Relaxed structures: MgLa2GeO6

Biaxial strain was applied to MgLa2GeO6 in the (0001) plane. Positive strain is tensile. The atoms and the rest of the lattice relaxed, so that the only stress is the imposed one.

MgLa2GeO6 (R-3), -1% biaxial strain in the (0001) plane, relaxed in HSE06 (VASP):
{"group": "R-3", "cell": {"a": 5.459, "c": 13.37}, "sites": [["Ge", "3b", 0, 0, 0.5], ["La", "6c", 0, 0, 0.2503], ["Mg", "3a", 0, 0, 0], ["O", "18f", 0.0139, 0.4487, 0.2474]]}

MgLa2GeO6 (R-3), -1% biaxial strain in the (0001) plane, relaxed in PBEsol (VASP):
{"group": "R-3", "cell": {"a": 5.455, "c": 13.34}, "sites": [["Ge", "3b", 0, 0, 0.5], ["La", "6c", 0, 0, 0.2502], ["Mg", "3a", 0, 0, 0], ["O", "18f", 0.0126, 0.4471, 0.2477]]}

MgLa2GeO6 (R-3), -1% biaxial strain in the (0001) plane, relaxed in r2SCAN (VASP):
{"group": "R-3", "cell": {"a": 5.464, "c": 13.406}, "sites": [["Ge", "3b", 0, 0, 0.5], ["La", "6c", 0, 0, 0.2502], ["Mg", "3a", 0, 0, 0], ["O", "18f", 0.0127, 0.451, 0.2475]]}

MgLa2GeO6 (R-3), -2% biaxial strain in the (0001) plane, relaxed in HSE06 (VASP):
{"group": "R-3", "cell": {"a": 5.404, "c": 13.455}, "sites": [["Ge", "3a", 0, 0, 0], ["La", "6c", 0, 0, 0.2502], ["Mg", "3b", 0, 0, 0.5], ["O", "18f", 0.0122, 0.561, 0.747]]}

MgLa2GeO6 (R-3), -2% biaxial strain in the (0001) plane, relaxed in PBEsol (VASP):
{"group": "R-3", "cell": {"a": 5.4, "c": 13.429}, "sites": [["Ge", "3b", 0, 0, 0.5], ["La", "6c", 0, 0, 0.2497], ["Mg", "3a", 0, 0, 0], ["O", "18f", 0.011, 0.4497, 0.2474]]}

MgLa2GeO6 (R-3), -2% biaxial strain in the (0001) plane, relaxed in r2SCAN (VASP):
{"group": "R-3", "cell": {"a": 5.409, "c": 13.489}, "sites": [["Ge", "3a", 0, 0, 0], ["La", "6c", 0, 0, 0.2502], ["Mg", "3b", 0, 0, 0.5], ["O", "18f", 0.0112, 0.5575, 0.7472]]}

MgLa2GeO6 (R-3), -3% biaxial strain in the (0001) plane, relaxed in HSE06 (VASP):
{"group": "R-3", "cell": {"a": 5.349, "c": 13.543}, "sites": [["Ge", "3a", 0, 0, 0], ["La", "6c", 0, 0, 0.2507], ["Mg", "3b", 0, 0, 0.5], ["O", "18f", 0.0107, 0.5566, 0.7467]]}

MgLa2GeO6 (R-3), -3% biaxial strain in the (0001) plane, relaxed in PBEsol (VASP):
{"group": "R-3", "cell": {"a": 5.345, "c": 13.523}, "sites": [["Ge", "3b", 0, 0, 0.5], ["La", "6c", 0, 0, 0.2493], ["Mg", "3a", 0, 0, 0], ["O", "18f", 0.0094, 0.4525, 0.247]]}

MgLa2GeO6 (R-3), -3% biaxial strain in the (0001) plane, relaxed in r2SCAN (VASP):
{"group": "R-3", "cell": {"a": 5.353, "c": 13.579}, "sites": [["Ge", "3a", 0, 0, 0], ["La", "6c", 0, 0, 0.2506], ["Mg", "3b", 0, 0, 0.5], ["O", "18f", 0.0097, 0.5531, 0.7469]]}

MgLa2GeO6 (R-3), -3% biaxial strain in the (0001) plane, other dimensions held, relaxed in HSE06 (VASP):
{"group": "R-3", "cell": {"a": 5.349, "c": 13.291}, "sites": [["Ge", "3a", 0, 0, 0], ["La", "6c", 0, 0, 0.2501], ["Mg", "3b", 0, 0, 0.5], ["O", "18f", 0.0111, 0.5567, 0.7473]]}

MgLa2GeO6 (R-3), -3% biaxial strain in the (0001) plane, other dimensions held, relaxed in PBEsol (VASP):
{"group": "R-3", "cell": {"a": 5.345, "c": 13.255}, "sites": [["Ge", "3b", 0, 0, 0.5], ["La", "6c", 0, 0, 0.2499], ["Mg", "3a", 0, 0, 0], ["O", "18f", 0.0099, 0.4528, 0.2477]]}

MgLa2GeO6 (R-3), -3% biaxial strain in the (0001) plane, other dimensions held, relaxed in r2SCAN (VASP):
{"group": "R-3", "cell": {"a": 5.353, "c": 13.326}, "sites": [["Ge", "3a", 0, 0, 0], ["La", "6c", 0, 0, 0.2502], ["Mg", "3b", 0, 0, 0.5], ["O", "18f", 0.0101, 0.5532, 0.7475]]}
